Computed properties of MoIr4Al5 (P4/mmm)

This crystal was modelled from TiIr4Al5 (P4/mmm) by replacing Ti by Mo.

r2SCAN: meta-GGA DFT (our DFT code), gave the structure
HSE06: hybrid DFT (our DFT code), relaxed for itself
PBEsol: plane-wave DFT (our DFT code), relaxed for itself
MACE-MPA-0: machine-learned potential, relaxed for itself

Computing times, on virtual CPUs of a shared AMD EPYC server
Method | k-points | One run
r2SCAN (our DFT code) | 11×11×2 | 38 s on 1 CPU
r2SCAN (VASP) | 11×11×2 | not given
PBEsol (our DFT code) | 11×11×2 | 29 s on 1 CPU
r2SCAN+rVV10 (VASP) | 11×11×2 | not given
OFR2 (VASP) | 11×11×2 | not given
HSE06 (our DFT code) | 10×10×2 | 53 s on 4 CPUs
HSEsol (our DFT code) | 10×10×2 | 56 s on 4 CPUs
MACE-MPA-0 | n/a | under 1 s on 1 CPU
PBEsol+DMFT (w2dynamics) | 12×12×2 | not given
One run is the wall time to compute the 10-atom cell from scratch, at fixed geometry with those k-points, plus any analysis of its bands, orbitals and charges, which differs between methods. DMFT's k-points and times are for primitive cells, which can have fewer atoms, and one run covers its bands and all the iterations of its loop.

A machine-learned potential finds that this structure, once disturbed, distorts and gains at least 5 meV per atom. HSE06 tends to make a metal's bands too wide and its moments too large, so a GGA is often nearer to measurement. The density of states is a broadened average over interpolated bands, and can be 20% or more from the value at the Fermi level itself.

data_MoIr4Al5
_symmetry_space_group_name_H-M 'P4/mmm'
_symmetry_Int_Tables_number 123
_cell_length_a 2.972
_cell_length_b 2.972
_cell_length_c 15.54
_cell_angle_alpha 90
_cell_angle_beta 90
_cell_angle_gamma 90
loop_
_atom_site_label
_atom_site_fract_x
_atom_site_fract_y
_atom_site_fract_z
Al1 0.5 0.5 0.5
Al2 0.5 0.5 0.1112
Al3 0.5 0.5 0.3052
Mo1 0 0 0
Ir1 0 0 0.2086
Ir2 0 0 0.4033

At 0 K, PBEsol finds no imaginary vibration at the zone centre, though MACE-MPA-0 finds it unstable, with imaginary vibration in a supercell of 40 atoms (down to 114i cm⁻¹).

Property | r2SCAN | HSE06 | PBEsol | MACE-MPA-0
Formation energy (eV/atom) | −0.838 | −0.933 | −0.745 | −0.775
Volume per atom (Å³) | 13.72 | 13.61 | 13.64 | 13.76
Bulk modulus (GPa) | n/a | n/a | 230 | 231
Density of states at E_F (states/eV per atom) | 0.41 | 0.26 | 0.43 | n/a
Shear modulus (GPa) | n/a | n/a | 109 | 92
Debye temperature from elasticity (K) | n/a | n/a | 416 | 384

It has no band gap in r2SCAN, and the states at the Fermi level are mainly Mo d and Ir d. It has none in HSE06 or HSEsol either. Dynamical mean-field theory (PBEsol+DMFT in w2dynamics; U = 3.2 eV and J = 0.53 eV on Mo d) describes the paramagnet at 600 K. Such results depend on U and J. The paramagnet is a Fermi liquid. It has a mass enhancement of 1.3 and no large unscreened d moment.